Relaxed structures: Mo2SSe3

Biaxial strain was applied to Mo2SSe3 in the (0001) plane. Positive strain is tensile. Indices refer to the conventional cell of the ordered crystal (P-6m2). The atoms and the rest of the lattice relaxed, so that the only stress is the imposed one.

Mo2SSe3 (P-6m2), -0.5% biaxial strain in the (0001) plane, relaxed in PBE+D3(BJ) (VASP):
{"group": "P-6m2", "cell": {"a": 3.228, "c": 25.181}, "sites": [["Mo", "1a", 0, 0, 0], ["Mo", "1b", 0, 0, 0.5], ["Mo", "2i", "2/3", "1/3", 0.255], ["S", "2g", 0, 0, 0.3156], ["Se", "2g", 0, 0, 0.1873], ["Se", "2i", "2/3", "1/3", 0.0673], ["Se", "2i", "2/3", "1/3", 0.4327]]}

Mo2SSe3 (P-6m2), -1% biaxial strain in the (0001) plane, relaxed in PBE+D3(BJ) (VASP):
{"group": "P-6m2", "cell": {"a": 3.212, "c": 25.232}, "sites": [["Mo", "1a", 0, 0, 0], ["Mo", "1b", 0, 0, 0.5], ["Mo", "2i", "2/3", "1/3", 0.255], ["S", "2g", 0, 0, 0.3157], ["Se", "2g", 0, 0, 0.1872], ["Se", "2i", "2/3", "1/3", 0.0674], ["Se", "2i", "2/3", "1/3", 0.4326]]}

Mo2SSe3 (P-6m2), -1.5% biaxial strain in the (0001) plane, other dimensions held, relaxed in PBE+D3(BJ) (VASP):
{"group": "P-6m2", "cell": {"a": 3.196, "c": 25.133}, "sites": [["Mo", "1a", 0, 0, 0], ["Mo", "1b", 0, 0, 0.5], ["Mo", "2i", "2/3", "1/3", 0.2551], ["S", "2g", 0, 0, 0.3162], ["Se", "2g", 0, 0, 0.1868], ["Se", "2i", "2/3", "1/3", 0.0678], ["Se", "2i", "2/3", "1/3", 0.4322]]}
